Relaxed structures: Rh3Cu

One point defect at a time was put into Rh3Cu: Cu vacancy; Rh vacancy (site 2 of 3); O interstitial. The perfect cell has 32 atoms. Its lattice was held, and the atoms relaxed.

Rh3Cu (C2/m), relaxed in r2SCAN:
{"group": "C2/m", "cell": {"a": 5.301, "b": 5.301, "c": 8.015, "beta": 109.31}, "sites": [["Cu", "4i", 0.1241, 0.5, 0.2482], ["Rh", "4e", 0.25, 0.25, 0], ["Rh", "4h", 0, 0.2502, 0.5], ["Rh", "4i", 0.126, 0, 0.2522]]}

Rh3Cu (C2/m), relaxed in PBEsol:
{"group": "C2/m", "cell": {"a": 5.272, "b": 5.272, "c": 7.978, "beta": 109.29}, "sites": [["Cu", "4i", 0.1241, 0.5, 0.2482], ["Rh", "4e", 0.25, 0.25, 0], ["Rh", "4h", 0, 0.2501, 0.5], ["Rh", "4i", 0.126, 0, 0.2522]]}

Rh3Cu (C2/m), relaxed in r2SCAN+D3(BJ)-ATM:
{"group": "C2/m", "cell": {"a": 5.29, "b": 5.29, "c": 7.999, "beta": 109.31}, "sites": [["Cu", "4i", 0.1242, 0.5, 0.2483], ["Rh", "4e", 0.25, 0.25, 0], ["Rh", "4h", 0, 0.2502, 0.5], ["Rh", "4i", 0.126, 0, 0.2521]]}

A neutral Cu vacancy in Rh3Cu (C2/m), 32-atom cell, relaxed in r2SCAN:
31
Lattice="0 -7.4961 0 7.4961 0 0 -1.874 -1.874 7.5644" pbc="T T T"
Rh 3.748 -5.628 0.002
Rh 1.868 -3.748 0.002
Rh -0.001 -7.497 1.909
Rh 3.748 -7.496 1.918
Cu 1.875 -5.621 1.879
Cu 5.622 -5.622 1.865
Rh 0 -3.748 1.918
Rh 3.748 -3.748 1.905
Cu 1.875 -1.874 1.865
Cu 5.622 -1.874 1.875
Rh 1.877 -7.496 3.784
Rh 5.617 -7.495 3.785
Rh 0 -5.619 3.784
Rh 3.749 -5.595 3.805
Rh 1.901 -3.747 3.805
Rh 5.595 -3.748 3.804
Rh 0.001 -1.879 3.785
Rh 3.748 -1.901 3.804
Cu 0.002 -7.494 5.687
Cu 3.746 -7.495 5.69
Rh 1.902 -5.594 5.666
Rh 5.596 -5.595 5.658
Cu 0.001 -3.75 5.69
Rh 1.901 -1.9 5.658
Rh 5.596 -1.9 5.657
Rh 3.754 -5.595 7.541
Rh 1.901 -3.743 7.541
Rh 5.593 -3.747 7.534
Rh 3.749 -1.903 7.534
Rh 5.622 -7.497 7.562
Rh -0.001 -1.875 7.562

A neutral Cu vacancy in Rh3Cu (C2/m), 32-atom cell, relaxed in PBEsol:
31
Lattice="0 -7.4559 0 7.4559 0 0 -1.864 -1.864 7.5304" pbc="T T T"
Rh 3.728 -5.597 0.001
Rh 1.859 -3.728 0.001
Rh -0.001 -7.457 1.899
Rh 3.728 -7.456 1.909
Cu 1.865 -5.591 1.869
Cu 5.592 -5.591 1.857
Rh 0 -3.728 1.909
Rh 3.728 -3.728 1.897
Cu 1.865 -1.864 1.857
Cu 5.592 -1.864 1.866
Rh 1.867 -7.456 3.768
Rh 5.587 -7.455 3.768
Rh 0 -5.589 3.768
Rh 3.729 -5.566 3.788
Rh 1.89 -3.727 3.788
Rh 5.565 -3.728 3.786
Rh 0.001 -1.869 3.768
Rh 3.728 -1.89 3.786
Rh 1.891 -5.565 5.639
Rh 5.566 -5.565 5.633
Rh 1.891 -1.89 5.633
Rh 5.566 -1.89 5.631
Cu 0.001 -7.454 5.662
Cu 3.726 -7.455 5.664
Cu 0.001 -3.729 5.664
Rh 5.591 -7.457 7.527
Rh 3.733 -5.565 7.507
Rh 1.891 -3.723 7.507
Rh 5.563 -3.727 7.502
Rh -0.001 -1.865 7.527
Rh 3.729 -1.893 7.502

A neutral Cu vacancy in Rh3Cu (C2/m), 32-atom cell, relaxed in r2SCAN+D3(BJ)-ATM:
31
Lattice="0 -7.4814 0 7.4814 0 0 -1.8703 -1.8703 7.5491" pbc="T T T"
Rh 3.74 -5.617 0.002
Rh 1.865 -3.741 0.002
Rh -0.001 -7.482 1.905
Rh 3.741 -7.481 1.913
Cu 1.871 -5.611 1.875
Cu 5.611 -5.611 1.861
Rh 0 -3.74 1.913
Rh 3.741 -3.741 1.9
Cu 1.871 -1.87 1.861
Cu 5.611 -1.87 1.872
Rh 1.874 -7.482 3.777
Rh 5.606 -7.48 3.778
Rh 0 -5.608 3.777
Rh 3.741 -5.584 3.797
Rh 1.897 -3.74 3.797
Rh 5.584 -3.741 3.797
Rh 0.001 -1.875 3.778
Rh 3.74 -1.898 3.797
Rh 5.584 -5.584 5.647
Rh 1.898 -1.897 5.647
Rh 5.585 -1.897 5.645
Cu 0.002 -7.48 5.675
Cu 3.739 -7.48 5.678
Rh 1.899 -5.583 5.654
Cu 0.001 -3.743 5.678
Rh 5.611 -7.483 7.546
Rh 3.746 -5.584 7.526
Rh 1.897 -3.735 7.526
Rh 5.582 -3.739 7.519
Rh -0.001 -1.871 7.546
Rh 3.742 -1.9 7.519

A neutral Rh vacancy (site 2 of 3) in Rh3Cu (C2/m), 32-atom cell, relaxed in r2SCAN:
{"group": "C2", "cell": {"a": 10.601, "b": 10.601, "c": 8.015, "beta": 109.31}, "sites": [["Cu", "4c", 0.061, 0.2527, 0.2526], ["Cu", "4c", 0.0616, 0.7503, 0.2479], ["Cu", "4c", 0.1844, 0.4975, 0.7478], ["Cu", "4c", 0.1878, 0.9994, 0.7513], ["Rh", "2b", 0, 0.1269, 0.5], ["Rh", "2b", 0, 0.6235, 0.5], ["Rh", "2b", 0, 0.875, 0.5], ["Rh", "4c", 0.0627, 0.5004, 0.2555], ["Rh", "4c", 0.0636, 0.0006, 0.2505], ["Rh", "4c", 0.1241, 0.3745, 0.9982], ["Rh", "4c", 0.1245, 0.1255, 0.9995], ["Rh", "4c", 0.1255, 0.8755, 0.9994], ["Rh", "4c", 0.1267, 0.6246, 0.0042], ["Rh", "4c", 0.1852, 0.2506, 0.7423], ["Rh", "4c", 0.1876, 0.7483, 0.7508], ["Rh", "4c", 0.2483, 0.3751, 0.4993], ["Rh", "4c", 0.2498, 0.1249, 0.4989]]}

A neutral Rh vacancy (site 2 of 3) in Rh3Cu (C2/m), 32-atom cell, relaxed in PBEsol:
{"group": "C2", "cell": {"a": 10.544, "b": 10.544, "c": 7.978, "beta": 109.29}, "sites": [["Cu", "4c", 0.0611, 0.2525, 0.2524], ["Cu", "4c", 0.0617, 0.7502, 0.248], ["Cu", "4c", 0.1847, 0.4977, 0.7481], ["Cu", "4c", 0.1878, 0.9995, 0.7513], ["Rh", "2b", 0, 0.1271, 0.5], ["Rh", "2b", 0, 0.6233, 0.5], ["Rh", "2b", 0, 0.875, 0.5], ["Rh", "4c", 0.0625, 0.5001, 0.2556], ["Rh", "4c", 0.0636, 0.0005, 0.2507], ["Rh", "4c", 0.1242, 0.3746, 0.9986], ["Rh", "4c", 0.1245, 0.1255, 0.9993], ["Rh", "4c", 0.1255, 0.8754, 0.9994], ["Rh", "4c", 0.1265, 0.6246, 0.0041], ["Rh", "4c", 0.185, 0.2509, 0.7426], ["Rh", "4c", 0.1875, 0.7484, 0.7505], ["Rh", "4c", 0.248, 0.3751, 0.4993], ["Rh", "4c", 0.2498, 0.1249, 0.4991]]}

A neutral Rh vacancy (site 2 of 3) in Rh3Cu (C2/m), 32-atom cell, relaxed in r2SCAN+D3(BJ)-ATM:
{"group": "C2", "cell": {"a": 10.58, "b": 10.58, "c": 7.999, "beta": 109.31}, "sites": [["Cu", "4c", 0.061, 0.2527, 0.2527], ["Cu", "4c", 0.0616, 0.7503, 0.2479], ["Cu", "4c", 0.1844, 0.4975, 0.7478], ["Cu", "4c", 0.1878, 0.9994, 0.7512], ["Rh", "2b", 0, 0.1271, 0.5], ["Rh", "2b", 0, 0.6233, 0.5], ["Rh", "2b", 0, 0.875, 0.5], ["Rh", "4c", 0.0626, 0.5002, 0.2556], ["Rh", "4c", 0.0636, 0.0006, 0.2505], ["Rh", "4c", 0.1242, 0.3745, 0.9984], ["Rh", "4c", 0.1245, 0.1255, 0.9994], ["Rh", "4c", 0.1255, 0.8755, 0.9994], ["Rh", "4c", 0.1267, 0.6246, 0.0043], ["Rh", "4c", 0.185, 0.2508, 0.7422], ["Rh", "4c", 0.1876, 0.7483, 0.7508], ["Rh", "4c", 0.2481, 0.3751, 0.4993], ["Rh", "4c", 0.2498, 0.1249, 0.4989]]}

A neutral O interstitial in Rh3Cu (C2/m), 32-atom cell, relaxed in r2SCAN:
{"group": "C2/m", "cell": {"a": 10.601, "b": 10.601, "c": 8.015, "beta": 109.31}, "sites": [["Cu", "4i", 0.1852, 0, 0.7472], ["Cu", "4i", 0.189, 0.5, 0.7492], ["Cu", "8j", 0.0628, 0.2484, 0.2512], ["O", "2b", 0, 0.5, 0], ["Rh", "4h", 0, 0.1254, 0.5], ["Rh", "4h", 0, 0.3737, 0.5], ["Rh", "4i", 0.0625, 0, 0.2537], ["Rh", "4i", 0.0676, 0.5, 0.266], ["Rh", "8j", 0.1224, 0.1223, 0.0002], ["Rh", "8j", 0.1335, 0.3662, 0.9994], ["Rh", "8j", 0.1864, 0.249, 0.7454], ["Rh", "8j", 0.2488, 0.1258, 0.4968]]}

A neutral O interstitial in Rh3Cu (C2/m), 32-atom cell, relaxed in PBEsol:
{"group": "C2/m", "cell": {"a": 10.544, "b": 10.544, "c": 7.978, "beta": 109.29}, "sites": [["Cu", "4i", 0.1853, 0, 0.7478], ["Cu", "4i", 0.189, 0.5, 0.7493], ["Cu", "8j", 0.0627, 0.2484, 0.2509], ["O", "2b", 0, 0.5, 0], ["Rh", "4h", 0, 0.1252, 0.5], ["Rh", "4h", 0, 0.3737, 0.5], ["Rh", "4i", 0.0625, 0, 0.2536], ["Rh", "4i", 0.0674, 0.5, 0.2655], ["Rh", "8j", 0.1226, 0.1224, 0.0003], ["Rh", "8j", 0.1333, 0.3665, 0.9994], ["Rh", "8j", 0.1864, 0.2491, 0.7454], ["Rh", "8j", 0.2488, 0.1258, 0.4971]]}

A neutral O interstitial in Rh3Cu (C2/m), 32-atom cell, relaxed in r2SCAN+D3(BJ)-ATM:
{"group": "C2/m", "cell": {"a": 10.58, "b": 10.58, "c": 7.999, "beta": 109.31}, "sites": [["Cu", "4i", 0.1853, 0, 0.7473], ["Cu", "4i", 0.1889, 0.5, 0.7492], ["Cu", "8j", 0.0628, 0.2484, 0.2512], ["O", "2b", 0, 0.5, 0], ["Rh", "4h", 0, 0.1254, 0.5], ["Rh", "4h", 0, 0.3736, 0.5], ["Rh", "4i", 0.0624, 0, 0.2537], ["Rh", "4i", 0.0676, 0.5, 0.266], ["Rh", "8j", 0.1225, 0.1224, 0.0002], ["Rh", "8j", 0.1335, 0.3663, 0.9993], ["Rh", "8j", 0.1864, 0.249, 0.7454], ["Rh", "8j", 0.2488, 0.1258, 0.4967]]}
